Crystal record: HfHgS2 (P3m1)

The starting structure is a calculated one from the Alexandria database (agm003137544).

Structure relaxed by r2SCAN in the program VASP. Also run on that structure: the hybrid HSE06 (VASP). Relaxed separately: PBEsol (VASP).

Computing times, on virtual CPUs of a shared Intel Xeon server
Method | k-points | One run
r2SCAN (VASP) | 12×12×4 | not given
r2SCAN (GPAW) | 12×12×4 | 3 min on 2 CPUs
PBEsol (VASP) | 12×12×4 | not given
rSCAN (GPAW) | 12×12×4 | 3 min on 2 CPUs
TASK (GPAW) | 12×12×4 | 2.6 min on 2 CPUs
HSE06 (VASP) | 12×12×4 | not given
M06-2X (VASP) | 7×7×2 | not given
RPA@r2SCAN (VASP) | n/a | not given
One run is the wall time to compute the 4-atom cell from scratch, at fixed geometry with those k-points, plus any analysis of its bands, orbitals and charges, which differs between methods. HSE06 (VASP) takes its exact exchange from every second k-point along each axis. The RPA's time for a cell covers about twenty starts of its program, on the primitive cell and several k-meshes, which count as one run.

Spin-orbit coupling is left out of the properties listed below, though the crystal holds Hg. The formation energy's elemental references include the S8 molecule.

The crystal is trigonal (P3m1). Its primitive cell in extended XYZ format, in Å:
4
Lattice="3.6152 0 0 -1.8076 3.1309 0 0 0 9.4695" pbc="T T T"
S 0 0 5.995
S 1.808 1.044 3.111
Hf 0 2.087 4.553
Hg 0 0 0.03

Hf has 6 S at 2.54 Å.

Band gap (eV): r2SCAN gives 0.33, HSE06 gives 0.44, PBEsol gives 0.03
Formation energy (eV/atom): r2SCAN gives −1.341, PBEsol gives −1.155
Volume per atom (Å³): r2SCAN gives 26.80, PBEsol gives 24.57
Harmonic-mean electron mass (m_e): r2SCAN gives 0.482
Harmonic-mean hole mass (m_e): r2SCAN gives 0.74
Highest TO phonon at Γ (cm⁻¹): r2SCAN gives 330, PBEsol gives 327

In r2SCAN the gap is indirect; the valence edge is mainly Hg s; the conduction edge is mainly Hf d. In GPAW, r2SCAN gives a band gap of 0.20 eV. M06-2X typically makes a semiconductor's gap 2.3 eV too wide. The hybrid M06-2X in the program VASP disagrees on the band gap, giving 2.18 eV. The machine-learned potential PET-OMat-S disagrees on the volume per atom, giving 29.27 Å³.

At 0 K, r2SCAN finds no imaginary vibration at the zone centre, though PBEsol finds almost no stiffness against one strain. The RPA's numerical error is about 5 meV per atom in a crystal with a clear gap and 15 in one without, or at times three times that, so it doesn't resolve smaller differences. In RPA@r2SCAN (VASP), at the r2SCAN geometry, this crystal's formation energy from the elements is −1.334 eV/atom.